Relaxed structures: Y4CSn2

In Y4CSn2, every Sn atom was replaced by Ga, Ge or Pb. Each began in the structure of Y4CSn2, and the atoms and the lattice relaxed within its symmetry.

Y4CSn2 (I4/mmm), relaxed in PBEsol:
{"group": "I4/mmm", "cell": {"a": 4.739, "c": 15.745}, "sites": [["C", "2a", 0, 0, 0], ["Sn", "4e", 0, 0, 0.3599], ["Y", "4c", 0, 0.5, 0], ["Y", "4e", 0, 0, 0.1602]]}

Y4CGa2 (I4/mmm), relaxed in PBEsol:
{"group": "I4/mmm", "cell": {"a": 4.83, "c": 13.994}, "sites": [["C", "2a", 0, 0, 0], ["Ga", "4e", 0, 0, 0.3773], ["Y", "4c", 0, 0.5, 0], ["Y", "4e", 0, 0, 0.1732]]}

Y4CGe2 (I4/mmm), relaxed in PBEsol:
{"group": "I4/mmm", "cell": {"a": 4.639, "c": 15.023}, "sites": [["C", "2a", 0, 0, 0], ["Ge", "4e", 0, 0, 0.3632], ["Y", "4c", 0, 0.5, 0], ["Y", "4e", 0, 0, 0.1682]]}

Y4CPb2 (I4/mmm), relaxed in PBEsol:
{"group": "I4/mmm", "cell": {"a": 4.766, "c": 15.876}, "sites": [["C", "2a", 0, 0, 0], ["Pb", "4e", 0, 0, 0.3582], ["Y", "4c", 0, 0.5, 0], ["Y", "4e", 0, 0, 0.1587]]}

Y4CGa2 (I4/mmm), held on the lattice of Y4CSn2, relaxed in r2SCAN:
{"group": "I4/mmm", "cell": {"a": 4.79, "c": 15.939}, "sites": [["C", "2a", 0, 0, 0], ["Ga", "4e", 0, 0, 0.3692], ["Y", "4c", 0, 0.5, 0], ["Y", "4e", 0, 0, 0.1635]]}

Y4CGa2 (I4/mmm), held on the lattice of Y4CSn2, relaxed in PBEsol:
{"group": "I4/mmm", "cell": {"a": 4.738, "c": 15.755}, "sites": [["C", "2a", 0, 0, 0], ["Ga", "4e", 0, 0, 0.3697], ["Y", "4c", 0, 0.5, 0], ["Y", "4e", 0, 0, 0.1639]]}
